Crystal record: PbGe2SnTe5 (P3m1)

The starting structure is that of Ge2Sb2Te5 (P-3m1), with Sb replaced by equal parts of Pb and Sn in one ordered arrangement.

How was it computed?
rev-vdW-DF2: plane-wave DFT (VASP), gave the structure

Computing times, on virtual CPUs of a shared server
Method | k-points | One run
rev-vdW-DF2 (VASP) | 8×8×2 | 3.4 min on 8 CPUs
SCAN (VASP) | 8×8×2 | 5.3 min on 2 CPUs
One run is the wall time to compute the 9-atom cell from scratch, at fixed geometry with those k-points, plus any analysis of its bands, orbitals and charges, which differs between methods.

The density of states is a broadened average over interpolated bands, and can be 20% or more from the value at the Fermi level itself. The k-mesh alone can make changes of about 3% in the density of states, so its trend here is hardly resolved.

Where are the atoms?
data_PbGe2SnTe5
_symmetry_space_group_name_H-M 'P3m1'
_symmetry_Int_Tables_number 156
_cell_length_a 4.275
_cell_length_b 4.275
_cell_length_c 17.219
_cell_angle_alpha 90
_cell_angle_beta 90
_cell_angle_gamma 120
loop_
_atom_site_label
_atom_site_fract_x
_atom_site_fract_y
_atom_site_fract_z
Ge1 0.3333 0.6667 0.8984
Ge2 0.6667 0.3333 0.1011
Sn1 0 0 0.6824
Te1 0 0 0.9894
Te2 0.6667 0.3333 0.7951
Te3 0.3333 0.6667 0.1884
Te4 0.3333 0.6667 0.5846
Te5 0.6667 0.3333 0.4316
Pb1 0 0 0.3289

What does the calculation predict?
Property | rev-vdW-DF2
Formation energy (eV/atom) | −0.154
Volume per atom (Å³) | 30.27
Density of states at E_F (states/eV per atom) | 0.50

It has no band gap in rev-vdW-DF2, and the states at the Fermi level are mainly Te p. With 11×11×3 k-points in place of 8×8×2, rev-vdW-DF2 gives a density of states at E_F of 0.55 states/eV per atom.